Tetragonal Zr2RuAu3 from first principles

This crystal was derived from Zr2PtAu3 (P4mm) by replacing Pt by Ru.

How was it computed?
r2SCAN: meta-GGA DFT (our DFT code), gave the structure
HSE06: hybrid DFT (our DFT code), relaxed for itself

Computing times, on virtual CPUs of a shared AMD EPYC server
Method | k-points | One run
r2SCAN (our DFT code) | 10×10×4 | 74 s on 1 CPU
MS2 (VASP) | 10×10×4 | not given
HSE06 (our DFT code) | 8×8×3 | 81 s on 2 CPUs
HSE12+SOC (our DFT code) | 8×8×3 | 2.2 min on 12 CPUs
One run is the wall time to compute the 6-atom cell from scratch, at fixed geometry with those k-points, plus any analysis of its bands, orbitals and charges, which differs between methods.

The plasma energy is the unscreened one, from the bands' slopes on the Fermi surface, which was sampled on a fine grid of its own, and not on the k-mesh. It is not the plasmon's energy, which is shifted by transitions between bands. Among metals that have been measured, Drude fits to optical data mostly come within 10% of such values for simple and noble metals. They are up to about 40% lower for transition metals and their compounds, and lower still for strongly correlated ones. The mean over directions is a root mean square. Spin-orbit coupling can matter with Au: in tests on metals with 5d elements, it lowered the plasma energy by 5% typically and 17% at most. The resistivity is only the part that phonons cause in a perfect, ordered crystal, by the Boltzmann equation with harmonic phonons and no thermal expansion. In tests, half of 74 compounds measured 1.1 to 2 times r2SCAN's value, or 1.2 to 2.1 times PBEsol's, in part from their defects. A quarter measured more, carbides often several times as much, and a few about a third less than was computed. Spin-orbit coupling is left out, and can matter with Au: in tests with Ta, W, Re, Ir and Pt, leaving it out put the resistivity 4 to 36% low. The mean over directions is the inverse of the mean conductivity, and is near a polycrystal's value. HSE06 tends to make a metal's bands too wide and its moments too large, so a GGA is often nearer to measurement.

Where are the atoms?
data_Zr2RuAu3
_symmetry_space_group_name_H-M 'P4mm'
_symmetry_Int_Tables_number 99
_cell_length_a 3.526
_cell_length_b 3.526
_cell_length_c 8.747
_cell_angle_alpha 90
_cell_angle_beta 90
_cell_angle_gamma 90
loop_
_atom_site_label
_atom_site_fract_x
_atom_site_fract_y
_atom_site_fract_z
Zr1 0 0 0.0055
Zr2 0.5 0.5 0.4834
Ru1 0 0 0.3302
Au1 0 0 0.6614
Au2 0.5 0.5 0.1606
Au3 0.5 0.5 0.8324

What does the calculation predict?
Formation energy (eV/atom): r2SCAN gives −0.569, HSE06 gives −0.586
Volume per atom (Å³): r2SCAN gives 18.13, HSE06 gives 18.00
Resistivity from phonons at 300 K (mean over directions), in μΩ cm: r2SCAN gives 22.5
Drude plasma energy (mean over directions), in eV: r2SCAN gives 2.75

It has no band gap in r2SCAN, and the states at the Fermi level are mainly Zr d and Ru d. It has none in HSE06 or HSE12+SOC either.

What is known of its stability?
At 0 K, r2SCAN finds no imaginary vibration in a supercell of 192 atoms.